Relaxed structures: ScVPSb

Hydrostatic pressure was applied to ScVPSb. The atoms and the lattice relaxed at each pressure.

ScVPSb (P63mc), at 5 GPa, relaxed in PBE (Quantum ESPRESSO):
{"group": "P6_3mc", "cell": {"a": 3.576, "c": 12.91}, "sites": [["P", "2a", 0, 0, 0.4878], ["Sb", "2b", "1/3", "2/3", 0.7623], ["Sc", "2b", "1/3", "2/3", 0.0997], ["V", "2b", "1/3", "2/3", 0.4002]]}

ScVPSb (P63mc), at 10 GPa, relaxed in PBE (Quantum ESPRESSO):
{"group": "P6_3mc", "cell": {"a": 3.528, "c": 12.778}, "sites": [["P", "2a", 0, 0, 0.4881], ["Sb", "2b", "1/3", "2/3", 0.7618], ["Sc", "2b", "1/3", "2/3", 0.1004], ["V", "2b", "1/3", "2/3", 0.3998]]}

ScVPSb (P63mc), at 15 GPa, relaxed in PBE (Quantum ESPRESSO):
{"group": "P6_3mc", "cell": {"a": 3.486, "c": 12.667}, "sites": [["P", "2a", 0, 0, 0.4883], ["Sb", "2b", "1/3", "2/3", 0.7613], ["Sc", "2b", "1/3", "2/3", 0.1009], ["V", "2b", "1/3", "2/3", 0.3995]]}

ScVPSb (P63mc), at 20 GPa, relaxed in PBE (Quantum ESPRESSO):
{"group": "P6_3mc", "cell": {"a": 3.449, "c": 12.572}, "sites": [["P", "2a", 0, 0, 0.4885], ["Sb", "2b", "1/3", "2/3", 0.7609], ["Sc", "2b", "1/3", "2/3", 0.1012], ["V", "2b", "1/3", "2/3", 0.3993]]}
